Relaxed structures: Sr2HfSnO6

In Sr2HfSnO6, every Sr atom was replaced by Mg, Ca, Cd or Pb. Each began in the structure of Sr2HfSnO6, and the atoms and the lattice relaxed within its symmetry.

Pb2HfSnO6 (I4/m), unstable to distortion according to a learned potential, relaxed in PBE (VASP):
{"group": "I4/m", "cell": {"a": 5.803, "c": 8.34}, "sites": [["Hf", "2b", 0, 0, 0.5], ["O", "4e", 0, 0, 0.2504], ["O", "8h", 0.2034, 0.7036, 0.5], ["Pb", "4d", 0, 0.5, 0.25], ["Sn", "2a", 0, 0, 0]]}

Ca2HfSnO6 (I4/m), held on the lattice of Sr2HfSnO6, relaxed in PBE (VASP):
{"group": "I4/m", "cell": {"a": 5.769, "c": 8.304}, "sites": [["Ca", "4d", 0, 0.5, 0.25], ["Hf", "2b", 0, 0, 0.5], ["O", "4e", 0, 0, 0.2504], ["O", "8h", 0.1818, 0.683, 0.5], ["Sn", "2a", 0, 0, 0]]}
